Sn3Si2GeS12 (P1)

This crystal was modelled from SnSiO4 (P2; itself made from SiO2 by substitution) by replacing 33.3% of the Si by Ge in an ordered pattern, then replacing O by S.

PBE: plane-wave DFT (VASP), gave the structure
HSE06@PBE: hybrid DFT (GPAW), at the PBE geometry
SevenNet-0: machine-learned potential, relaxed for itself

Computing times, on virtual CPUs of a shared server
Method | k-points | One run
PBE (VASP) | 3×4×2 | not given
mBJ (VASP) | 3×4×2 | not given
HSE06@PBE (GPAW) | 2×2×1 | 2.1 min on 6 CPUs
SevenNet-0 | n/a | under 1 s on 1 CPU
One run is the wall time to compute the 18-atom cell from scratch, at fixed geometry with those k-points, plus any analysis of its bands, orbitals and charges, which differs between methods.

The formation energy's elemental references include the S8 molecule.

The crystal is triclinic (P1). Its primitive cell in extended XYZ format, in Å:
18
Lattice="7.1417 -0.0181 0.018 -0.0163 5.9811 0.044 0.0251 0.0814 11.0252" pbc="T T T"
S 0.687 1.099 8.898
S 5.431 1.185 6.072
S 2.87 3.99 7.104
S 3.995 1.282 9.56
S 1.808 3.967 10.902
S 6.068 3.965 7.921
S 1.1 3.777 3.187
S 5.348 3.865 0.235
S 3.153 1.292 1.728
S 4.309 3.997 3.989
S 1.514 0.868 4.839
S 6.62 0.988 2.003
Ge 5.784 1.757 8.232
Si 3.557 2.681 0.087
Si 1.332 1.673 2.849
Sn 1.138 4.673 8.645
Sn 6.078 4.595 2.465
Sn 3.559 5.715 5.534

At 0 K, SevenNet-0 finds no imaginary vibration in a supercell of 72 atoms.

Property | Method and value
Band gap (eV) | PBE gives 1.57, HSE06@PBE gives 2.57
Formation energy (eV/atom) | PBE gives −0.336, SevenNet-0 gives −0.373
Volume per atom (Å³) | PBE gives 26.16, SevenNet-0 gives 25.76
Bulk modulus (GPa) | SevenNet-0 gives 21

In PBE the gap is nearly direct; the valence edge is mainly S p; the conduction edge is mainly S p and Sn s.